Relaxed structures: Nb2CN

Biaxial strain was applied to Nb2CN in the (001) plane. Positive strain is tensile. Indices refer to the conventional cell of the ordered crystal (Imm2). On the hexagonal axes of the simpler crystal in which C and N aren't told apart, (001) is of the type {10-10}. The atoms and the rest of the lattice relaxed, so that the only stress is the imposed one.

Nb2CN (Imm2), +0.5% biaxial strain in the (001) plane, relaxed in PBE (VASP):
{"group": "Imm2", "cell": {"a": 3.022, "b": 5.763, "c": 5.194}, "sites": [["C", "2a", 0, 0, 0.671], ["N", "2b", 0, 0.5, 0.6624], ["Nb", "4d", 0, 0.251, 0.3333]]}

Nb2CN (Imm2), +1% biaxial strain in the (001) plane, relaxed in PBE (VASP):
{"group": "Imm2", "cell": {"a": 3.037, "b": 5.792, "c": 5.179}, "sites": [["C", "2a", 0, 0, 0.6713], ["N", "2b", 0, 0.5, 0.6625], ["Nb", "4d", 0, 0.2511, 0.3331]]}

Nb2CN (Imm2), +1.5% biaxial strain in the (001) plane, relaxed in PBE (VASP):
{"group": "Imm2", "cell": {"a": 3.052, "b": 5.821, "c": 5.165}, "sites": [["C", "2a", 0, 0, 0.6716], ["N", "2b", 0, 0.5, 0.6626], ["Nb", "4d", 0, 0.2512, 0.3329]]}

Nb2CN (Imm2), +1.5% biaxial strain in the (001) plane, other dimensions held, relaxed in PBE (VASP):
{"group": "Imm2", "cell": {"a": 3.052, "b": 5.821, "c": 5.209}, "sites": [["C", "2a", 0, 0, 0.6714], ["N", "2b", 0, 0.5, 0.6623], ["Nb", "4d", 0, 0.2513, 0.3331]]}
